Relaxed structures: Sc4Au3Ge

One point defect at a time was put into Sc4Au3Ge: Sc vacancy (14-fold site); Au vacancy (next to 6 Au and 8 Sc); Au vacancy (next to 3 Au, 3 Ge and 8 Sc). The perfect cell has 32 atoms. Its lattice was held, and the atoms relaxed.

Sc4Au3Ge (R-3m), relaxed in PBEsol:
{"group": "R-3m", "cell": {"a": 4.725, "c": 23.35}, "sites": [["Au", "3a", 0, 0, 0], ["Au", "6c", 0, 0, 0.2564], ["Ge", "3b", 0, 0, 0.5], ["Sc", "6c", 0, 0, 0.1266], ["Sc", "6c", 0, 0, 0.3767]]}

A neutral Sc vacancy (14-fold site) in Sc4Au3Ge (R-3m), 32-atom cell, relaxed in r2SCAN:
{"group": "R3m", "cell": {"a": 9.506, "c": 23.714}, "sites": [["Au", "3a", 0, 0, 0.2695], ["Au", "3a", 0, 0, 0.512], ["Au", "3a", 0, 0, 0.7613], ["Au", "9b", 0.0063, 0.5032, 0.2392], ["Au", "9b", 0.0179, 0.509, 0.4966], ["Au", "9b", 0.0387, 0.5194, 0.7536], ["Ge", "3a", 0, 0, 0.0084], ["Ge", "9b", 0.012, 0.506, 0.9975], ["Sc", "3a", 0, 0, 0.1366], ["Sc", "3a", 0, 0, 0.6257], ["Sc", "3a", 0, 0, 0.8791], ["Sc", "9b", 0.0044, 0.5022, 0.6281], ["Sc", "9b", 0.0081, 0.504, 0.8762], ["Sc", "9b", 0.0163, 0.5082, 0.373], ["Sc", "9b", 0.0279, 0.514, 0.1178]]}

A neutral Sc vacancy (14-fold site) in Sc4Au3Ge (R-3m), 32-atom cell, relaxed in PBEsol:
{"group": "R3m", "cell": {"a": 9.45, "c": 23.35}, "sites": [["Au", "3a", 0, 0, 0.2399], ["Au", "3a", 0, 0, 0.4876], ["Au", "3a", 0, 0, 0.7282], ["Au", "9b", 0.171, 0.342, 0.092], ["Au", "9b", 0.1762, 0.3523, 0.8369], ["Au", "9b", 0.1854, 0.3708, 0.5813], ["Ge", "3a", 0, 0, 0.9918], ["Ge", "9b", 0.175, 0.3501, 0.3355], ["Sc", "3a", 0, 0, 0.1208], ["Sc", "3a", 0, 0, 0.3731], ["Sc", "3a", 0, 0, 0.8641], ["Sc", "9b", 0.1693, 0.3385, 0.7062], ["Sc", "9b", 0.1713, 0.3426, 0.4574], ["Sc", "9b", 0.1745, 0.349, 0.9609], ["Sc", "9b", 0.1804, 0.3607, 0.215]]}

A neutral Au vacancy (next to 6 Au and 8 Sc) in Sc4Au3Ge (R-3m), 32-atom cell, relaxed in r2SCAN:
{"group": "R-3m", "cell": {"a": 9.506, "c": 23.714}, "sites": [["Au", "6c", 0, 0, 0.2643], ["Au", "9e", 0, 0.5, 0], ["Au", "18h", 0.0099, 0.505, 0.7433], ["Ge", "3b", 0, 0, 0.5], ["Ge", "9d", 0, 0.5, 0.5], ["Sc", "6c", 0, 0, 0.1242], ["Sc", "6c", 0, 0, 0.3798], ["Sc", "18h", 0.0046, 0.5023, 0.6249], ["Sc", "18h", 0.0055, 0.5027, 0.874]]}

A neutral Au vacancy (next to 6 Au and 8 Sc) in Sc4Au3Ge (R-3m), 32-atom cell, relaxed in PBEsol:
{"group": "R-3m", "cell": {"a": 9.45, "c": 23.35}, "sites": [["Au", "6c", 0, 0, 0.2623], ["Au", "9e", 0, 0.5, 0], ["Au", "18h", 0.0061, 0.503, 0.7464], ["Ge", "3b", 0, 0, 0.5], ["Ge", "9d", 0, 0.5, 0.5], ["Sc", "6c", 0, 0, 0.125], ["Sc", "6c", 0, 0, 0.3791], ["Sc", "18h", 0.0053, 0.5027, 0.6251], ["Sc", "18h", 0.0054, 0.5027, 0.874]]}

A neutral Au vacancy (next to 3 Au, 3 Ge and 8 Sc) in Sc4Au3Ge (R-3m), 32-atom cell, relaxed in r2SCAN:
{"group": "R3m", "cell": {"a": 9.506, "c": 23.714}, "sites": [["Au", "3a", 0, 0, 0.5078], ["Au", "3a", 0, 0, 0.7653], ["Au", "9b", 0.0026, 0.5013, 0.5009], ["Au", "9b", 0.0082, 0.5041, 0.2408], ["Au", "9b", 0.017, 0.5085, 0.7528], ["Ge", "3a", 0, 0, 0.0064], ["Ge", "9b", 0.0105, 0.5052, 0.9967], ["Sc", "3a", 0, 0, 0.1291], ["Sc", "3a", 0, 0, 0.3733], ["Sc", "3a", 0, 0, 0.6272], ["Sc", "3a", 0, 0, 0.8803], ["Sc", "9b", 0.0072, 0.5036, 0.6262], ["Sc", "9b", 0.008, 0.504, 0.8756], ["Sc", "9b", 0.0081, 0.5041, 0.1221], ["Sc", "9b", 0.012, 0.506, 0.374]]}

A neutral Au vacancy (next to 3 Au, 3 Ge and 8 Sc) in Sc4Au3Ge (R-3m), 32-atom cell, relaxed in PBEsol:
{"group": "R3m", "cell": {"a": 9.45, "c": 23.35}, "sites": [["Au", "3a", 0, 0, 0.2344], ["Au", "3a", 0, 0, 0.491], ["Au", "9b", 0.1701, 0.3402, 0.8334], ["Au", "9b", 0.1726, 0.3451, 0.0889], ["Au", "9b", 0.1755, 0.351, 0.5842], ["Ge", "3a", 0, 0, 0.9935], ["Ge", "9b", 0.171, 0.342, 0.3362], ["Sc", "3a", 0, 0, 0.1181], ["Sc", "3a", 0, 0, 0.3706], ["Sc", "3a", 0, 0, 0.6269], ["Sc", "3a", 0, 0, 0.8704], ["Sc", "9b", 0.1676, 0.3353, 0.708], ["Sc", "9b", 0.171, 0.342, 0.4584], ["Sc", "9b", 0.171, 0.3421, 0.2106], ["Sc", "9b", 0.1724, 0.3449, 0.9597]]}
